Relaxed structures: InGa2PAs2

In InGa2PAs2, a fraction x of the As atoms was replaced by Sb. Every composition used one cell of 12 atoms with 4 of these sites, and the atoms and the lattice relaxed.

InGa2PAs2 (Cm), relaxed in r2SCAN (VASP):
{"group": "Cm", "cell": {"a": 7.047, "b": 12.145, "c": 4.058, "beta": 125.16}, "sites": [["As", "4b", 0.2372, 0.3258, 0.7372], ["Ga", "4b", 0.4948, 0.1645, 0.9949], ["In", "2a", 0.0102, 0, 0.01], ["P", "2a", 0.2759, 0, 0.7758]]}

InGa2PAs2 (Cm), relaxed in PBEsol (VASP):
{"group": "Cm", "cell": {"a": 7.028, "b": 12.115, "c": 4.049, "beta": 125.17}, "sites": [["As", "4b", 0.2374, 0.3259, 0.7373], ["Ga", "4b", 0.4947, 0.1643, 0.9948], ["In", "2a", 0.0104, 0, 0.0104], ["P", "2a", 0.2754, 0, 0.7753]]}

InGa2PAs2 (Cm), relaxed in LDA (CP2K):
{"group": "Cm", "cell": {"a": 6.98, "b": 12.038, "c": 4.021, "beta": 125.16}, "sites": [["As", "4b", 0.2375, 0.3259, 0.7373], ["Ga", "4b", 0.4948, 0.1643, 0.9946], ["In", "2a", 0.0099, 0, 0.0104], ["P", "2a", 0.2754, 0, 0.7758]]}

In2Ga4P2SbAs3 (P1), relaxed in PBEsol (VASP):
12
Lattice="2.0526 -6.1347 2.9164 -2.0529 -6.1274 -2.9008 4.1053 0.0075 -5.817" pbc="T T T"
Ga 4.108 -8.143 -5.779
Ga 4.019 -4.119 -5.716
P 4.103 -6.152 -4.495
P 0 -6.107 -4.497
As 4.107 -10.126 -4.278
As 4.103 -2.1 -4.29
In 2.045 -6.239 -3.016
Ga 2.047 -1.899 -2.938
Ga 2.143 -10.243 -2.805
As 2.052 -8.268 -1.363
Sb 2.055 -3.995 -1.384
In 2.058 -6.132 2.844

In2Ga4P2SbAs3 (P1), relaxed in LDA (CP2K):
12
Lattice="2.0376 -6.0925 2.8952 -2.0379 -6.0858 -2.8808 4.0752 0.0069 -5.7757" pbc="T T T"
Ga 4.077 -8.089 -5.739
Ga 3.994 -4.09 -5.679
P 0 -6.067 -4.466
P 4.073 -6.11 -4.463
As 4.073 -2.086 -4.26
As 4.077 -10.057 -4.248
In 2.03 -6.194 -2.992
Ga 2.033 -1.891 -2.917
Ga 2.123 -10.172 -2.79
As 2.037 -8.212 -1.355
Sb 2.039 -3.969 -1.376
In 2.043 -6.089 2.827

InGa2PSbAs (P1), relaxed in r2SCAN (VASP):
12
Lattice="2.0857 -6.2283 2.9725 -2.0863 -6.2137 -2.9413 4.1722 0.015 -5.914" pbc="T T T"
Ga 4.171 -4.167 -5.738
P 0.001 -6.224 -4.562
P 4.173 -6.224 -4.562
As 4.172 -2.126 -4.354
Sb 4.171 -10.269 -4.341
In 2.087 -6.318 -3.072
Ga 2.086 -1.938 -2.99
Ga 2.085 -10.396 -2.765
As 2.085 -8.354 -1.381
Sb 2.085 -4.055 -1.4
Ga -0.001 -8.166 -0.017
In 2.087 -6.333 2.842

InGa2PSbAs (P1), relaxed in PBEsol (VASP):
12
Lattice="2.079 -6.2077 2.9621 -2.0791 -6.1929 -2.9309 4.1594 0.0148 -5.8939" pbc="T T T"
Ga 4.16 -4.157 -5.719
P 0 -6.203 -4.541
P 4.159 -6.203 -4.542
Sb 4.159 -10.235 -4.33
As 4.159 -2.119 -4.34
In 2.079 -6.298 -3.061
Ga 2.08 -1.927 -2.98
Ga 2.08 -10.365 -2.757
As 2.079 -8.327 -1.377
Sb 2.08 -4.042 -1.398
Ga 0 -8.135 -0.018
In 2.079 -6.313 2.832

InGa2PSbAs (P1), relaxed in LDA (CP2K):
12
Lattice="2.0638 -6.1635 2.9382 -2.0639 -6.15 -2.9097 4.1289 0.0136 -5.8488" pbc="T T T"
Ga 4.129 -4.127 -5.682
P 0 -6.159 -4.508
P 4.128 -6.159 -4.509
Sb 4.129 -10.164 -4.298
As 4.129 -2.106 -4.307
In 2.064 -6.251 -3.035
Ga 2.065 -1.919 -2.955
Ga 2.065 -10.29 -2.744
As 2.064 -8.269 -1.368
Sb 2.064 -4.014 -1.388
Ga 0 -8.082 -0.017
In 2.064 -6.265 2.814

In2Ga4P2Sb3As (P1), relaxed in PBEsol (VASP):
12
Lattice="2.1072 -6.2806 2.9907 -2.1066 -6.2723 -2.9736 4.2135 0.0079 -5.9642" pbc="T T T"
Ga 4.124 -8.205 -5.928
Ga 4.217 -4.197 -5.801
P 0.001 -6.315 -4.593
P 4.212 -6.245 -4.596
Sb 4.212 -10.381 -4.394
As 4.216 -2.139 -4.398
In 2.102 -6.277 -3.155
Ga 2.201 -1.964 -2.962
Ga 2.101 -10.625 -2.867
Sb 2.108 -8.447 -1.409
Sb 2.107 -4.093 -1.414
In 2.111 -6.377 2.853

In2Ga4P2Sb3As (P1), relaxed in LDA (CP2K):
12
Lattice="2.0908 -6.2338 2.9668 -2.0902 -6.2263 -2.9514 4.1808 0.0071 -5.9181" pbc="T T T"
Ga 4.096 -8.153 -5.882
Ga 4.185 -4.168 -5.763
P 0 -6.265 -4.56
P 4.18 -6.201 -4.562
Sb 4.179 -10.308 -4.361
As 4.183 -2.127 -4.364
In 2.085 -6.229 -3.127
Ga 2.181 -1.954 -2.939
Ga 2.084 -10.538 -2.849
Sb 2.092 -8.381 -1.4
Sb 2.091 -4.063 -1.404
In 2.094 -6.329 2.835

InGa2PSb2 (Cm), relaxed in r2SCAN (VASP):
{"group": "Cm", "cell": {"a": 7.429, "b": 12.753, "c": 4.285, "beta": 125.23}, "sites": [["Ga", "4b", 0.4848, 0.1554, 0.9847], ["In", "2a", 0.032, 0, 0.0323], ["P", "2a", 0.2716, 0, 0.7717], ["Sb", "4b", 0.2384, 0.328, 0.7383]]}

InGa2PSb2 (Cm), relaxed in PBEsol (VASP):
{"group": "Cm", "cell": {"a": 7.394, "b": 12.699, "c": 4.267, "beta": 125.24}, "sites": [["Ga", "4b", 0.4851, 0.155, 0.9852], ["In", "2a", 0.0317, 0, 0.0316], ["P", "2a", 0.2705, 0, 0.7703], ["Sb", "4b", 0.2388, 0.3278, 0.7388]]}

InGa2PSb2 (Cm), relaxed in LDA (CP2K):
{"group": "Cm", "cell": {"a": 7.333, "b": 12.6, "c": 4.233, "beta": 125.24}, "sites": [["Ga", "4b", 0.4854, 0.1556, 0.9855], ["In", "2a", 0.031, 0, 0.031], ["P", "2a", 0.2708, 0, 0.7707], ["Sb", "4b", 0.2387, 0.3279, 0.7387]]}
